Relaxed structures: InGaAl4P4As2

In InGaAl4P4As2, one As atom in 6 was replaced by S or Ge. All runs used one cell of 36 atoms, in which the atoms and the lattice relaxed.

InGaAl4P4As2 (C2), relaxed in r2SCAN+D3(BJ)-ATM:
{"group": "C2", "cell": {"a": 5.597, "b": 16.715, "c": 5.598, "beta": 90.13}, "sites": [["Al", "2a", 0, 0.0025, 0], ["Al", "2a", 0, 0.6603, 0], ["Al", "2b", 0, 0.1621, 0.5], ["Al", "2b", 0, 0.5009, 0.5], ["As", "4c", 0.2385, 0.2455, 0.2368], ["Ga", "2a", 0, 0.3377, 0], ["In", "2b", 0, 0.8368, 0.5], ["P", "4c", 0.2388, 0.4231, 0.7625], ["P", "4c", 0.2498, 0.0813, 0.7454]]}

S substituting for As in InGaAl4P4As2 (C2), 1 in 6, relaxed in r2SCAN:
36
Lattice="7.9276 0.0058 0.0004 -1.9771 5.9235 8.3798 1.978 -5.9357 8.3887" pbc="T T T"
As 5.953 -0.09 4.271
S 1.975 0.086 4.314
Al 3.97 -3.958 5.705
Al 7.918 -3.954 5.678
Al 0.009 -0.016 5.713
Al 3.954 0 5.684
Al -0.004 3.948 5.666
Al 3.972 3.953 5.698
P 3.936 -1.958 7.015
P 7.958 -1.997 7.021
P -0.002 1.982 7.006
P 3.967 1.958 7.016
Al 5.945 -1.961 8.325
Al 5.949 1.955 8.347
Al 1.985 -1.986 8.38
Al 1.978 1.979 8.354
P 2.069 -3.985 9.685
P 5.861 -3.949 9.667
P 1.889 0.001 9.677
P 6.041 -0.007 9.672
P 2.08 3.966 9.686
P 5.847 3.958 9.666
Ga 3.973 -3.92 11.068
In 7.922 -3.941 11.128
Ga 0.001 0.013 11.101
In 3.966 -0.03 11.114
In -0.009 3.927 11.092
Ga 3.969 3.939 11.114
As 3.96 2.048 12.649
As 3.97 -2.107 12.666
As 7.918 -1.864 12.654
As 0.01 1.896 12.667
P 2.001 -0.031 15.402
P 5.929 0.011 15.404
Al 3.964 -0.005 16.742
Al 7.929 -0.011 16.716

S substituting for As in InGaAl4P4As2 (C2), 1 in 6, relaxed in PBEsol:
36
Lattice="7.9166 0.0054 0 -1.9751 5.9143 8.3599 1.9751 -5.9224 8.3656" pbc="T T T"
As 5.946 -0.09 4.255
S 1.972 0.088 4.289
Al 3.965 -3.949 5.694
Al 7.906 -3.946 5.661
Al 0.013 -0.015 5.698
Al 3.944 0.003 5.664
Al -0.005 3.943 5.653
Al 3.967 3.948 5.691
P 3.928 -1.951 6.996
P 7.948 -1.994 7.005
P -0.001 1.981 6.989
P 3.961 1.956 7
Al 5.936 -1.954 8.3
Al 1.975 1.979 8.334
Al 5.942 1.952 8.325
Al 1.983 -1.984 8.363
P 5.853 -3.938 9.643
P 6.03 -0.006 9.649
P 5.838 3.951 9.641
P 2.065 -3.979 9.665
P 1.888 0.004 9.653
P 2.075 3.961 9.665
Ga 3.968 -3.917 11.042
In 7.91 -3.929 11.098
Ga 0 0.019 11.067
In 3.96 -0.03 11.083
In -0.011 3.925 11.064
Ga 3.963 3.932 11.082
As 3.965 -2.101 12.633
As 7.905 -1.853 12.617
As 0.01 1.895 12.633
As 3.952 2.045 12.612
P 1.997 -0.028 15.365
P 5.919 0.016 15.367
Al 3.958 0 16.702
Al 7.917 -0.007 16.672

S substituting for As in InGaAl4P4As2 (C2), 1 in 6, relaxed in r2SCAN+D3(BJ)-ATM:
36
Lattice="7.8998 0.0041 -0.0013 -1.9732 5.9022 8.3479 1.9705 -5.9153 8.3566" pbc="T T T"
As 5.931 -0.091 4.252
S 1.967 0.086 4.293
Al -0.006 3.933 5.645
Al 3.956 -3.944 5.685
Al 7.888 -3.94 5.654
Al 0.009 -0.016 5.691
Al 3.938 -0.001 5.66
Al 3.956 3.938 5.677
P 3.92 -1.95 6.987
P 7.929 -1.991 6.992
P 3.951 1.949 6.988
P -0.003 1.974 6.979
Al 1.977 -1.98 8.349
Al 5.923 -1.955 8.292
Al 5.927 1.945 8.314
Al 1.969 1.969 8.321
P 2.061 -3.972 9.649
P 5.838 -3.936 9.63
P 1.88 0 9.64
P 6.018 -0.009 9.635
P 5.823 3.942 9.627
P 2.07 3.95 9.647
Ga 3.958 -3.911 11.028
In -0.01 3.911 11.047
In 7.893 -3.929 11.084
Ga -0.001 0.014 11.06
In 3.95 -0.033 11.071
Ga 3.952 3.923 11.069
As 3.954 -2.102 12.618
As 7.888 -1.858 12.605
As 0.006 1.89 12.62
As 3.942 2.039 12.599
P 1.99 -0.032 15.343
P 5.904 0.01 15.343
Al 7.897 -0.014 16.649
Al 3.947 -0.006 16.678

Ge substituting for As in InGaAl4P4As2 (C2), 1 in 6, relaxed in r2SCAN:
36
Lattice="7.9002 -0.0015 -0.001 -1.9772 5.9407 8.4644 1.9752 -5.953 8.4725" pbc="T T T"
As 5.932 -0.09 4.296
Ge 1.965 0.11 4.283
Al 7.904 -3.971 5.72
Al 0.005 3.957 5.718
Al 3.941 3.954 5.741
Al 3.947 -3.973 5.753
Al 0.012 -0.006 5.812
Al 3.938 -0.014 5.779
P 3.942 -1.983 7.106
P 7.908 -2.016 7.098
P -0.025 2.008 7.106
P 3.97 1.966 7.1
Al 5.929 -1.995 8.443
Al 1.976 1.976 8.433
Al 1.971 -1.987 8.453
Al 5.921 1.979 8.469
P 2.063 -3.969 9.751
P 5.837 -3.967 9.76
P 1.883 -0.003 9.771
P 6.014 -0.013 9.775
P 2.067 3.951 9.758
P 5.831 3.965 9.765
Ga 3.949 -4.014 11.198
In 7.903 -3.966 11.221
Ga 0 -0.01 11.22
In 3.947 -0.01 11.244
In 0.002 3.985 11.237
Ga 3.947 3.957 11.206
As 3.953 -2.102 12.763
As 7.894 -1.899 12.777
As 0.005 1.878 12.766
As 3.94 2.079 12.773
P 5.905 0.003 15.543
P 1.991 -0.032 15.553
Al 3.952 -0.014 16.914
Al 7.894 -0.015 16.887

Ge substituting for As in InGaAl4P4As2 (C2), 1 in 6, relaxed in PBEsol:
36
Lattice="7.8822 -0.0018 -0.0012 -1.9731 5.9291 8.4454 1.9707 -5.9433 8.4548" pbc="T T T"
As 5.921 -0.09 4.285
Ge 1.959 0.11 4.271
Al 3.938 -3.967 5.745
Al 7.886 -3.965 5.707
Al 0.006 3.949 5.704
Al 3.931 3.945 5.73
Al 0.013 -0.007 5.805
Al 3.929 -0.016 5.767
P 3.933 -1.982 7.093
P 7.889 -2.015 7.085
P -0.027 2.006 7.093
P 3.962 1.961 7.085
Al 1.966 -1.983 8.437
Al 5.916 -1.993 8.426
Al 1.971 1.971 8.413
Al 5.907 1.976 8.455
P 2.056 -3.964 9.73
P 5.825 -3.961 9.741
P 2.061 3.942 9.739
P 5.82 3.96 9.747
P 1.88 -0.002 9.751
P 5.998 -0.015 9.756
Ga 3.939 -4.01 11.167
In 7.885 -3.96 11.196
Ga 0 -0.012 11.191
In 3.937 -0.01 11.221
In 0.002 3.976 11.211
Ga 3.938 3.952 11.179
As 3.944 -2.105 12.727
As 7.875 -1.896 12.746
As 0.006 1.873 12.733
As 3.929 2.077 12.741
P 1.987 -0.036 15.52
P 5.89 0.001 15.509
Al 7.875 -0.018 16.849
Al 3.943 -0.017 16.88

Ge substituting for As in InGaAl4P4As2 (C2), 1 in 6, relaxed in r2SCAN+D3(BJ)-ATM:
36
Lattice="7.8728 -0.0015 -0.0014 -1.9707 5.9209 8.4358 1.9679 -5.931 8.4423" pbc="T T T"
As 5.912 -0.09 4.282
Ge 1.956 0.111 4.269
Al 3.933 -3.957 5.733
Al 7.876 -3.956 5.699
Al 0.005 3.944 5.697
Al 3.928 3.939 5.722
Al 0.012 -0.003 5.793
Al 3.925 -0.013 5.757
P 3.928 -1.975 7.081
P 7.88 -2.008 7.073
P -0.026 2.004 7.084
P 3.957 1.958 7.075
Al 1.964 -1.978 8.423
Al 5.908 -1.986 8.413
Al 1.969 1.969 8.403
Al 5.9 1.974 8.442
P 2.055 -3.955 9.715
P 5.815 -3.952 9.725
P 1.875 -0.002 9.737
P 5.993 -0.012 9.741
P 2.06 3.937 9.725
P 5.81 3.954 9.732
Ga 3.933 -3.998 11.156
In 7.875 -3.951 11.18
Ga -0.001 -0.009 11.181
In 3.933 -0.008 11.205
Ga 3.933 3.945 11.168
In 0.003 3.974 11.198
As 3.939 -2.096 12.718
As 7.866 -1.891 12.732
As 0.006 1.873 12.721
As 3.926 2.074 12.729
P 1.983 -0.031 15.498
P 5.884 0.005 15.487
Al 7.866 -0.013 16.826
Al 3.938 -0.013 16.855
